Relaxed structures: Sr3Co2O4Cl2

The outermost plane of Co on both faces of a (101) film of Sr3Co2O4Cl2 was replaced by Mn, Fe or Ni. The film has 22 atoms in its cell. They relaxed, at the in-plane lattice that an earlier step gave it.

A (101) film of Sr3Co2O4Cl2, about 8 Å thick, spin-polarized, relaxed in PBEsol:
22
Lattice="3.8628 0 0 -1.9314 11.4217 0 0 0 20.1045" pbc="T T F"
O 0 1.132 6.44
Co 1.931 1.131 6.572
Cl 1.931 4.494 6.869
Sr 1.931 7.258 7.876
O 0 8.838 7.986
Sr 1.931 10.665 8.174
O 1.931 0.967 8.42
Sr 0 2.832 8.358
Cl 0 5.865 9.515
Co 0 8.738 9.873
O 1.931 8.699 9.884
Co 1.931 0.716 10.232
O 0 0.755 10.221
Cl 1.931 3.59 10.589
Sr 1.931 6.623 11.747
O 0 8.488 11.684
Sr 1.931 10.212 11.93
O 1.931 0.616 12.119
Sr 0 2.196 12.229
Cl 0 4.961 13.236
Co 0 8.323 13.532
O 1.931 8.322 13.665

A (101) film of Sr3Co2O4Cl2, about 8 Å thick, with Mn for the outermost Co, spin-polarized, relaxed in PBEsol:
22
Lattice="3.8628 0 0 -1.9314 11.4217 0 0 0 20.2295" pbc="T T F"
O 0 1.259 6.477
Mn 1.931 1.478 6.49
Cl 1.931 4.099 6.892
Sr 1.931 7.443 7.808
O 0 8.945 7.874
Sr 1.931 10.789 8.193
O 1.931 1.041 8.475
Sr 0 2.735 8.664
Cl 0 5.896 9.367
O 1.931 8.746 9.858
Co 0 8.868 9.854
Co 1.931 0.587 10.375
O 0 0.708 10.371
Cl 1.931 3.558 10.862
Sr 1.931 6.72 11.566
O 0 8.414 11.754
Sr 1.931 10.087 12.037
O 1.931 0.51 12.356
Sr 0 2.011 12.422
Cl 0 5.356 13.338
Mn 0 7.977 13.74
O 1.931 8.196 13.753

A (101) film of Sr3Co2O4Cl2, about 8 Å thick, with Fe for the outermost Co, spin-polarized, relaxed in PBEsol:
22
Lattice="3.8628 0 0 -1.9314 11.4217 0 0 0 20.2295" pbc="T T F"
O 0 1.015 6.336
Fe 1.931 0.998 6.439
Cl 1.931 4.529 6.974
Sr 1.931 7.257 8.015
O 0 8.812 8.059
Sr 1.931 10.591 8.196
O 1.931 0.897 8.31
Sr 0 2.705 8.288
Cl 0 6.013 9.776
O 1.931 8.741 10.029
Co 0 8.802 10.007
O 0 0.714 10.2
Co 1.931 0.652 10.223
Cl 1.931 3.442 10.453
Sr 1.931 6.75 11.941
O 0 8.558 11.92
Sr 1.931 10.285 12.034
O 1.931 0.642 12.17
Sr 0 2.197 12.214
Cl 0 4.925 13.256
Fe 0 8.456 13.791
O 1.931 8.439 13.893

A (101) film of Sr3Co2O4Cl2, about 8 Å thick, with Ni for the outermost Co, spin-polarized, relaxed in PBEsol:
22
Lattice="3.8628 0 0 -1.9314 11.4217 0 0 0 20.2295" pbc="T T F"
O 0 1.132 6.475
Ni 1.931 1.136 6.605
Cl 1.931 4.504 6.931
Sr 1.931 7.261 7.939
O 0 8.853 8.034
Sr 1.931 10.71 8.203
Sr 0 2.807 8.384
O 1.931 0.977 8.501
Cl 0 5.887 9.594
O 1.931 8.738 9.923
Co 0 8.762 9.906
O 0 0.716 10.306
Co 1.931 0.693 10.324
Cl 1.931 3.567 10.635
O 0 8.477 11.729
Sr 1.931 6.647 11.845
Sr 1.931 10.167 12.026
O 1.931 0.601 12.195
Sr 0 2.194 12.29
Cl 0 4.95 13.298
Ni 0 8.318 13.624
O 1.931 8.322 13.754
